Relaxed structures: GdScO3

In GdScO3, every Gd atom was replaced by Y or La. Each began in the structure of GdScO3, and the atoms and the lattice relaxed within its symmetry.

LaScO3 (P3m1), held on the lattice of GdScO3, relaxed in PBEsol (VASP):
{"group": "P3m1", "cell": {"a": 3.553, "c": 5.69}, "sites": [["La", "1b", "1/3", "2/3", 0.7836], ["O", "1a", 0, 0, 0.6167], ["O", "1b", "1/3", "2/3", 0.3187], ["O", "1c", "2/3", "1/3", 0.0137], ["Sc", "1a", 0, 0, 0.2673]]}
